Relaxed structures: CdZn3Se2Te2

In CdZn3Se2Te2, one Te atom in 8 (next to 2 Cd and 2 Zn) was replaced by As, Sb or Bi. All runs used one cell of 32 atoms, in which the atoms and the lattice relaxed.

CdZn3Se2Te2 (Amm2), relaxed in HSEsol:
{"group": "Amm2", "cell": {"a": 4.198, "b": 8.467, "c": 11.907}, "sites": [["Cd", "2a", 0, 0, 0.4873], ["Se", "4d", 0, 0.238, 0.8705], ["Te", "2b", 0.5, 0, 0.1269], ["Te", "2b", 0.5, 0, 0.6345], ["Zn", "2a", 0, 0, 0.9925], ["Zn", "4e", 0.5, 0.25, 0.7588]]}

As substituting for Te (next to 2 Cd and 2 Zn) in CdZn3Se2Te2 (Amm2), 1 in 8, relaxed in r2SCAN:
{"group": "Imm2", "cell": {"a": 8.52, "b": 16.597, "c": 12.058}, "sites": [["As", "2b", 0, 0.5, 0.3569], ["Cd", "4d", 0, 0.1269, 0.5167], ["Cd", "4d", 0, 0.3888, 0.5075], ["Se", "8e", 0.2363, 0.3755, 0.13], ["Se", "8e", 0.2388, 0.1246, 0.1278], ["Te", "2a", 0, 0, 0.3658], ["Te", "2a", 0, 0, 0.8707], ["Te", "2b", 0, 0.5, 0.8726], ["Te", "4d", 0, 0.2497, 0.8722], ["Te", "4d", 0, 0.254, 0.3655], ["Zn", "4c", 0.2362, 0.5, 0.2506], ["Zn", "4c", 0.2497, 0, 0.2417], ["Zn", "4d", 0, 0.1235, 0.0075], ["Zn", "4d", 0, 0.3745, 0.0082], ["Zn", "8e", 0.2497, 0.2501, 0.7407]]}

As substituting for Te (next to 2 Cd and 2 Zn) in CdZn3Se2Te2 (Amm2), 1 in 8, relaxed in PBEsol:
{"group": "Imm2", "cell": {"a": 8.459, "b": 16.461, "c": 11.974}, "sites": [["As", "2b", 0, 0.5, 0.3564], ["Cd", "4d", 0, 0.127, 0.5162], ["Cd", "4d", 0, 0.3889, 0.5074], ["Se", "8e", 0.2369, 0.3757, 0.1299], ["Se", "8e", 0.2393, 0.1246, 0.1277], ["Te", "2a", 0, 0, 0.3656], ["Te", "2a", 0, 0, 0.8709], ["Te", "2b", 0, 0.5, 0.8729], ["Te", "4d", 0, 0.2496, 0.8725], ["Te", "4d", 0, 0.2542, 0.3654], ["Zn", "4c", 0.2374, 0.5, 0.2504], ["Zn", "4c", 0.2497, 0.5, 0.7418], ["Zn", "4d", 0, 0.1235, 0.0079], ["Zn", "4d", 0, 0.3745, 0.0085], ["Zn", "8e", 0.2492, 0.2502, 0.7409]]}

As substituting for Te (next to 2 Cd and 2 Zn) in CdZn3Se2Te2 (Amm2), 1 in 8, relaxed in HSE06:
{"group": "Imm2", "cell": {"a": 8.549, "b": 16.652, "c": 12.149}, "sites": [["As", "2b", 0, 0.5, 0.3573], ["Cd", "4d", 0, 0.1272, 0.5154], ["Cd", "4d", 0, 0.3885, 0.5079], ["Se", "8e", 0.2379, 0.3755, 0.1294], ["Se", "8e", 0.2396, 0.1245, 0.1279], ["Te", "2a", 0, 0, 0.3661], ["Te", "2a", 0, 0, 0.8711], ["Te", "2b", 0, 0.5, 0.8731], ["Te", "4d", 0, 0.2497, 0.8727], ["Te", "4d", 0, 0.2546, 0.3654], ["Zn", "4c", 0.2371, 0.5, 0.2501], ["Zn", "4c", 0.2498, 0.5, 0.742], ["Zn", "4d", 0, 0.1234, 0.0078], ["Zn", "4d", 0, 0.3745, 0.0087], ["Zn", "8e", 0.2489, 0.25, 0.7407]]}

Sb substituting for Te (next to 2 Cd and 2 Zn) in CdZn3Se2Te2 (Amm2), 1 in 8, spin-polarized, relaxed in r2SCAN:
{"group": "Imm2", "cell": {"a": 8.578, "b": 16.65, "c": 12.112}, "sites": [["Cd", "4d", 0, 0.1137, 0.4763], ["Cd", "4d", 0, 0.369, 0.4904], ["Sb", "2a", 0, 0, 0.644], ["Se", "8e", 0.2333, 0.3746, 0.8678], ["Se", "8e", 0.2392, 0.1254, 0.8749], ["Te", "2a", 0, 0, 0.1285], ["Te", "2b", 0, 0.5, 0.1293], ["Te", "2b", 0, 0.5, 0.6317], ["Te", "4d", 0, 0.239, 0.6344], ["Te", "4d", 0, 0.2506, 0.1288], ["Zn", "4c", 0.2466, 0.5, 0.7555], ["Zn", "4c", 0.2498, 0, 0.7589], ["Zn", "4d", 0, 0.1255, 0.9933], ["Zn", "4d", 0, 0.3759, 0.9934], ["Zn", "8e", 0.2492, 0.2477, 0.7584]]}

Sb substituting for Te (next to 2 Cd and 2 Zn) in CdZn3Se2Te2 (Amm2), 1 in 8, spin-polarized, relaxed in PBEsol:
{"group": "Imm2", "cell": {"a": 8.51, "b": 16.5, "c": 12.03}, "sites": [["Cd", "4d", 0, 0.1309, 0.5092], ["Cd", "4d", 0, 0.3866, 0.5226], ["Sb", "2b", 0, 0.5, 0.356], ["Se", "8e", 0.2341, 0.1255, 0.132], ["Se", "8e", 0.2399, 0.3748, 0.1252], ["Te", "2a", 0, 0, 0.3676], ["Te", "2a", 0, 0, 0.8713], ["Te", "2b", 0, 0.5, 0.8719], ["Te", "4d", 0, 0.2494, 0.8717], ["Te", "4d", 0, 0.261, 0.3651], ["Zn", "4c", 0.2479, 0, 0.2442], ["Zn", "4c", 0.2495, 0, 0.7415], ["Zn", "4d", 0, 0.1242, 0.0072], ["Zn", "4d", 0, 0.3745, 0.0072], ["Zn", "8e", 0.2499, 0.2478, 0.7418]]}

Sb substituting for Te (next to 2 Cd and 2 Zn) in CdZn3Se2Te2 (Amm2), 1 in 8, spin-polarized, relaxed in HSE06:
{"group": "Imm2", "cell": {"a": 8.604, "b": 16.724, "c": 12.188}, "sites": [["Cd", "4d", 0, 0.1311, 0.5082], ["Cd", "4d", 0, 0.3857, 0.5234], ["Sb", "2b", 0, 0.5, 0.3558], ["Se", "8e", 0.2345, 0.1252, 0.1323], ["Se", "8e", 0.2407, 0.3745, 0.1247], ["Te", "2a", 0, 0, 0.3686], ["Te", "2a", 0, 0, 0.8712], ["Te", "2b", 0, 0.5, 0.8723], ["Te", "4d", 0, 0.2493, 0.8718], ["Te", "4d", 0, 0.2614, 0.3656], ["Zn", "4c", 0.247, 0, 0.2449], ["Zn", "4c", 0.2493, 0, 0.7405], ["Zn", "4d", 0, 0.1241, 0.0071], ["Zn", "4d", 0, 0.3744, 0.0073], ["Zn", "8e", 0.2497, 0.2524, 0.2417]]}

Sb substituting for Te (next to 2 Cd and 2 Zn) in CdZn3Se2Te2 (Amm2), 1 in 8, spin-polarized, relaxed in HSEsol:
{"group": "Imm2", "cell": {"a": 8.501, "b": 16.499, "c": 12.033}, "sites": [["Cd", "4d", 0, 0.1136, 0.476], ["Cd", "4d", 0, 0.3685, 0.4917], ["Sb", "2a", 0, 0, 0.6444], ["Se", "8e", 0.2341, 0.3746, 0.8677], ["Se", "8e", 0.2406, 0.1254, 0.8754], ["Te", "2a", 0, 0, 0.128], ["Te", "2b", 0, 0.5, 0.129], ["Te", "2b", 0, 0.5, 0.6312], ["Te", "4d", 0, 0.238, 0.6343], ["Te", "4d", 0, 0.2506, 0.1283], ["Zn", "4c", 0.247, 0.5, 0.7552], ["Zn", "4c", 0.2488, 0.5, 0.2596], ["Zn", "4d", 0, 0.1255, 0.9927], ["Zn", "4d", 0, 0.3759, 0.9929], ["Zn", "8e", 0.2498, 0.2476, 0.7583]]}

Bi substituting for Te (next to 2 Cd and 2 Zn) in CdZn3Se2Te2 (Amm2), 1 in 8, spin-polarized, relaxed in r2SCAN:
{"group": "Imm2", "cell": {"a": 8.598, "b": 16.666, "c": 12.129}, "sites": [["Bi", "2b", 0, 0.5, 0.3536], ["Cd", "4d", 0, 0.1324, 0.5074], ["Cd", "4d", 0, 0.3862, 0.5282], ["Se", "8e", 0.2319, 0.1257, 0.1337], ["Se", "8e", 0.2402, 0.3742, 0.1236], ["Te", "2a", 0, 0, 0.3692], ["Te", "2a", 0, 0, 0.8717], ["Te", "2b", 0, 0.5, 0.8712], ["Te", "4d", 0, 0.2492, 0.871], ["Te", "4d", 0, 0.2631, 0.3658], ["Zn", "4c", 0.2433, 0, 0.7371], ["Zn", "4c", 0.2457, 0, 0.2452], ["Zn", "4d", 0, 0.1246, 0.0072], ["Zn", "4d", 0, 0.3745, 0.0062], ["Zn", "8e", 0.2485, 0.2528, 0.2422]]}

Bi substituting for Te (next to 2 Cd and 2 Zn) in CdZn3Se2Te2 (Amm2), 1 in 8, spin-polarized, relaxed in PBEsol:
{"group": "Imm2", "cell": {"a": 8.531, "b": 16.505, "c": 12.052}, "sites": [["Bi", "2b", 0, 0.5, 0.3524], ["Cd", "4d", 0, 0.1332, 0.5061], ["Cd", "4d", 0, 0.3877, 0.5282], ["Se", "8e", 0.2323, 0.1258, 0.1338], ["Se", "8e", 0.2412, 0.3742, 0.1233], ["Te", "2a", 0, 0, 0.3691], ["Te", "2a", 0, 0, 0.8726], ["Te", "2b", 0, 0.5, 0.8715], ["Te", "4d", 0, 0.2493, 0.8715], ["Te", "4d", 0, 0.2646, 0.3654], ["Zn", "4c", 0.2415, 0, 0.737], ["Zn", "4c", 0.2464, 0, 0.2453], ["Zn", "4d", 0, 0.1248, 0.0078], ["Zn", "4d", 0, 0.3746, 0.0068], ["Zn", "8e", 0.2494, 0.2529, 0.2425]]}

Bi substituting for Te (next to 2 Cd and 2 Zn) in CdZn3Se2Te2 (Amm2), 1 in 8, spin-polarized, relaxed in HSE06:
{"group": "Imm2", "cell": {"a": 8.623, "b": 16.743, "c": 12.206}, "sites": [["Bi", "2b", 0, 0.5, 0.3537], ["Cd", "4d", 0, 0.1321, 0.5062], ["Cd", "4d", 0, 0.3852, 0.5272], ["Se", "8e", 0.2334, 0.1255, 0.1335], ["Se", "8e", 0.2416, 0.3741, 0.1234], ["Te", "2a", 0, 0, 0.3692], ["Te", "2a", 0, 0, 0.8721], ["Te", "2b", 0, 0.5, 0.8721], ["Te", "4d", 0, 0.2492, 0.8718], ["Te", "4d", 0, 0.2629, 0.3658], ["Zn", "4c", 0.2429, 0, 0.737], ["Zn", "4c", 0.2463, 0, 0.2455], ["Zn", "4d", 0, 0.1245, 0.0076], ["Zn", "4d", 0, 0.3745, 0.0069], ["Zn", "8e", 0.2492, 0.2529, 0.2423]]}

Bi substituting for Te (next to 2 Cd and 2 Zn) in CdZn3Se2Te2 (Amm2), 1 in 8, spin-polarized, relaxed in HSEsol:
{"group": "Imm2", "cell": {"a": 8.52, "b": 16.517, "c": 12.05}, "sites": [["Bi", "2b", 0, 0.5, 0.3533], ["Cd", "4d", 0, 0.1327, 0.5062], ["Cd", "4d", 0, 0.3861, 0.528], ["Se", "8e", 0.2328, 0.1257, 0.1336], ["Se", "8e", 0.2415, 0.3741, 0.1232], ["Te", "2a", 0, 0, 0.3695], ["Te", "2a", 0, 0, 0.872], ["Te", "2b", 0, 0.5, 0.8717], ["Te", "4d", 0, 0.2493, 0.8716], ["Te", "4d", 0, 0.2639, 0.3659], ["Zn", "4c", 0.2423, 0, 0.7366], ["Zn", "4c", 0.2462, 0, 0.2454], ["Zn", "4d", 0, 0.1246, 0.0077], ["Zn", "4d", 0, 0.3746, 0.007], ["Zn", "8e", 0.2493, 0.2529, 0.2423]]}
